Computed properties of RbCaSbCl6 (P312)

This crystal was built from CsCaSbCl6 (P312) by replacing Cs by Rb.

We optimised the atoms and lattice with plane-wave HSE06 in VASP, keeping the symmetry. We then ran MS2 (GPAW) on the result. For comparison we relaxed it with r2SCAN (VASP) and the machine-learned potential PET-OMat-S.

Computing times, on virtual CPUs of a shared Intel Xeon server
Method | k-points | One run
HSE06 (VASP) | 3×3×3 | not given
r2SCAN (VASP) | 4×4×3 | not given
MS2 (GPAW) | 4×4×3 | 5.6 min on 2 CPUs
TASK (VASP) | 4×4×3 | not given
B3PW91 (VASP) | 2×2×2 | not given
HSE06+BSE (VASP) | 4×4×3 | not given
PET-OMat-S | n/a | under 1 s on 1 CPU
One run is the wall time to compute the 9-atom cell from scratch, at fixed geometry with those k-points, plus any analysis of its bands, orbitals and charges, which differs between methods. Semilocal runs correct the energies, forces and stresses of HSE06 (VASP) for a coarse k-mesh, and a single run's time leaves them out. The time of a method with +BSE in its name includes its semilocal bands and screening, but not the run whose gap it borrows.

Spin-orbit coupling is left out of the properties listed below, though the crystal holds Sb. The HSE06 k-mesh is coarse, which can put its gap about 0.05 eV off.

The crystal is trigonal, P312 (No. 149), with a = 7.086 Å, c = 7.187 Å. Its sites are Cl 6l (0.6333, 0.0097, 0.289); Ca 1d (1/3, 2/3, 1/2); Sb 1f (2/3, 1/3, 1/2); Rb 1a (0, 0, 0). Rb has 6 Cl at 3.35 Å; Ca has 6 Cl at 2.75 Å; Sb has 6 Cl at 2.66 Å.

Property | HSE06 | r2SCAN | PET-OMat-S | MS2
Band gap (eV) | 4.47 | 3.88 | n/a | 3.78
Formation energy (eV/atom) | −1.723 | −1.861 | −1.845 | n/a
Volume per atom (Å³) | 34.73 | 33.87 | 35.40 | n/a
Bulk modulus (GPa) | n/a | n/a | 12 | n/a
Harmonic-mean electron mass (m_e) | 1.206 | 1.239 | n/a | 1.355

In HSE06 the gap is direct. TASK in the program VASP disagrees on the harmonic-mean electron mass, giving 2.140 m_e. Local-orbital optB88-vdW in the program SIESTA has no result, as it relaxes the parent to another structure. TASK in the program GPAW has no result, as it didn't converge within the allowed steps. Excitons were added by the Bethe-Salpeter equation (HSE06+BSE, in VASP), on PBEsol bands moved rigidly to the gap of HSE06. In tests, such excitons' binding energies lay up to 35% above those of published calculations. The ions are held still. In a polar crystal their screening weakens the real binding, at times severalfold if it is well under 1 eV. The equation's k-mesh and limited bands can put its refractive index 5% off, or 10% near the absorption edge. HSE06's gap is often 1 to 3 eV too narrow in a wide-gap crystal, and about 1 eV in a thin film, which puts the excitons too low by as much, and an index up to 15% too high. In HSE06+BSE, the lowest direct exciton's binding energy is 1.19 eV, the lowest bright exciton's energy is 3.28 eV and the mean refractive index at 589 nm is 2.00. The binding energy counts from the smallest direct gap, and that exciton is bright.

At 0 K, PET-OMat-S finds no imaginary vibration in a supercell of 72 atoms.